Relaxed structures: MgPbSn4Se6

In MgPbSn4Se6, a fraction x of the Se atoms was replaced by S. Every composition used one cell of 12 atoms with 6 of these sites, and the atoms and the lattice relaxed.

MgPbSn4Se6 (P2/m), relaxed in PBEsol (our DFT code):
{"group": "P2/m", "cell": {"a": 7.288, "b": 4.18, "c": 10.181, "beta": 90.32}, "sites": [["Mg", "1a", 0, 0, 0], ["Pb", "1e", 0.5, 0.5, 0], ["Se", "1c", 0, 0, 0.5], ["Se", "1h", 0.5, 0.5, 0.5], ["Se", "2m", 0.3124, 0, 0.1626], ["Se", "2n", 0.1486, 0.5, 0.8451], ["Sn", "2m", 0.3305, 0, 0.6691], ["Sn", "2n", 0.1641, 0.5, 0.3307]]}

MgPbSn4Se6 (P2/m), relaxed in vdW-DF2 (VASP):
{"group": "P2/m", "cell": {"a": 7.655, "b": 4.401, "c": 10.743, "beta": 90.38}, "sites": [["Mg", "1a", 0, 0, 0], ["Pb", "1e", 0.5, 0.5, 0], ["Se", "1c", 0, 0, 0.5], ["Se", "1h", 0.5, 0.5, 0.5], ["Se", "2m", 0.3014, 0, 0.1538], ["Se", "2n", 0.1496, 0.5, 0.846], ["Sn", "2m", 0.3245, 0, 0.6654], ["Sn", "2n", 0.1643, 0.5, 0.3249]]}

MgPbSn4Se5S (Pm), relaxed in r2SCAN (our DFT code):
{"group": "Pm", "cell": {"a": 7.494, "b": 4.199, "c": 10.316, "beta": 92.38}, "sites": [["Mg", "1a", 0.0259, 0, 0.9727], ["Pb", "1b", 0.4852, 0.5, 0.9981], ["S", "1b", 0.1257, 0.5, 0.856], ["Se", "1a", 0.0065, 0, 0.4999], ["Se", "1a", 0.2981, 0, 0.1541], ["Se", "1a", 0.6994, 0, 0.8465], ["Se", "1b", 0.4816, 0.5, 0.5086], ["Se", "1b", 0.8251, 0.5, 0.1686], ["Sn", "1a", 0.3428, 0, 0.6538], ["Sn", "1a", 0.6958, 0, 0.3236], ["Sn", "1b", 0.1667, 0.5, 0.3314], ["Sn", "1b", 0.8472, 0.5, 0.6867]]}

MgPbSn4Se3S3 (P2/m), relaxed in vdW-DF2 (VASP):
{"group": "P2/m", "cell": {"a": 7.587, "b": 4.304, "c": 10.553, "beta": 90.12}, "sites": [["Mg", "1a", 0, 0, 0], ["Pb", "1e", 0.5, 0.5, 0], ["S", "1c", 0, 0, 0.5], ["S", "2m", 0.2881, 0, 0.8548], ["Se", "1h", 0.5, 0.5, 0.5], ["Se", "2n", 0.1501, 0.5, 0.1555], ["Sn", "2m", 0.3042, 0, 0.3441], ["Sn", "2n", 0.1723, 0.5, 0.6846]]}

MgPbSn4Se3S3 (P2/m), relaxed in r2SCAN (our DFT code):
{"group": "P2/m", "cell": {"a": 7.326, "b": 4.142, "c": 10.129, "beta": 90.02}, "sites": [["Mg", "1a", 0, 0, 0], ["Pb", "1e", 0.5, 0.5, 0], ["S", "1c", 0, 0, 0.5], ["S", "2m", 0.2959, 0, 0.1515], ["Se", "1h", 0.5, 0.5, 0.5], ["Se", "2n", 0.1487, 0.5, 0.8431], ["Sn", "2m", 0.3071, 0, 0.6566], ["Sn", "2n", 0.1721, 0.5, 0.3178]]}

MgPbSn4SeS5 (Pm), relaxed in PBEsol (our DFT code):
{"group": "Pm", "cell": {"a": 7.11, "b": 4.05, "c": 9.864, "beta": 90.47}, "sites": [["Mg", "1a", 0.0094, 0, 0.9892], ["Pb", "1b", 0.4907, 0.5, 0.9965], ["S", "1a", 0.004, 0, 0.4993], ["S", "1a", 0.307, 0, 0.1576], ["S", "1a", 0.6944, 0, 0.8392], ["S", "1b", 0.1388, 0.5, 0.8463], ["S", "1b", 0.4937, 0.5, 0.5072], ["Se", "1b", 0.8449, 0.5, 0.1586], ["Sn", "1a", 0.3325, 0, 0.6633], ["Sn", "1a", 0.6765, 0, 0.3366], ["Sn", "1b", 0.1716, 0.5, 0.3315], ["Sn", "1b", 0.8363, 0.5, 0.6748]]}

MgPbSn4S6 (P2/m), unstable to distortion according to a learned potential, relaxed in r2SCAN (our DFT code):
{"group": "P2/m", "cell": {"a": 7.148, "b": 4.07, "c": 9.923, "beta": 90.48}, "sites": [["Mg", "1a", 0, 0, 0], ["Pb", "1e", 0.5, 0.5, 0], ["S", "1c", 0, 0, 0.5], ["S", "1h", 0.5, 0.5, 0.5], ["S", "2m", 0.2991, 0, 0.1543], ["S", "2n", 0.1466, 0.5, 0.8442], ["Sn", "2m", 0.3214, 0, 0.6606], ["Sn", "2n", 0.163, 0.5, 0.3205]]}
